Trigonal Mg2Al2S3Te2 from first principles

The starting structure is a calculated one, made by putting other elements into a structure from the Materials Project or the Crystallography Open Database and relaxing it with the learned potential PET-OMat.

Method
HSE06+D3: hybrid DFT (VASP), gave the structure
r2SCAN+D3(BJ): meta-GGA DFT (VASP), relaxed for itself
MACE-MPA-0+D3(BJ): machine-learned potential, relaxed for itself

Computing times, on virtual CPUs of a shared Intel Xeon server
Method | k-points | One run
HSE06+D3 (VASP) | 4×4×1 | not given
r2SCAN+D3(BJ) (VASP) | 8×8×2 | not given
rSCAN (GPAW) | 8×8×2 | 9.3 min on 2 CPUs
HSE12 (VASP) | 4×4×1 | not given
MACE-MPA-0+D3(BJ) | n/a | under 1 s on 1 CPU
One run is the wall time to compute the 9-atom cell from scratch, at fixed geometry with those k-points, plus any analysis of its bands, orbitals and charges, which differs between methods. Semilocal runs correct the energies, forces and stresses of HSE06+D3 (VASP) for a coarse k-mesh, and a single run's time leaves them out.

Spin-orbit coupling is left out of the properties listed below, though the crystal holds Te. The formation energy's elemental references include the S8 molecule. HSE06+D3 (VASP): In tests on layered crystals, this functional mostly had a layer's own lattice within 1%, but put the layers 2 to 3% too far apart. The HSE06+D3 k-mesh is coarse, which can put its gap about 0.05 eV off.

Structure
data_Mg2Al2S3Te2
_symmetry_space_group_name_H-M 'P-3m1'
_symmetry_Int_Tables_number 164
_cell_length_a 3.928
_cell_length_b 3.928
_cell_length_c 16.121
_cell_angle_alpha 90
_cell_angle_beta 90
_cell_angle_gamma 120
loop_
_atom_site_label
_atom_site_fract_x
_atom_site_fract_y
_atom_site_fract_z
Mg1 0.3333 0.6667 0.0906
Al1 0.6667 0.3333 0.3027
S1 0 0 0
S2 0.6667 0.3333 0.1685
Te1 0.3333 0.6667 0.3835

Properties
Property | Method and value
Band gap (eV) | HSE06+D3 gives 3.04, r2SCAN+D3(BJ) gives 2.63
Formation energy (eV/atom) | r2SCAN+D3(BJ) gives −1.195, MACE-MPA-0+D3(BJ) gives −1.049
Volume per atom (Å³) | HSE06+D3 gives 23.94, r2SCAN+D3(BJ) gives 23.77, MACE-MPA-0+D3(BJ) gives 23.79
Bulk modulus (GPa) | MACE-MPA-0+D3(BJ) gives 40

In HSE06+D3 the gap is indirect; the valence edge is mainly Te p.

Stability
At 0 K, rev-vdW-DF2 in the program VASP finds no imaginary vibration at the zone centre.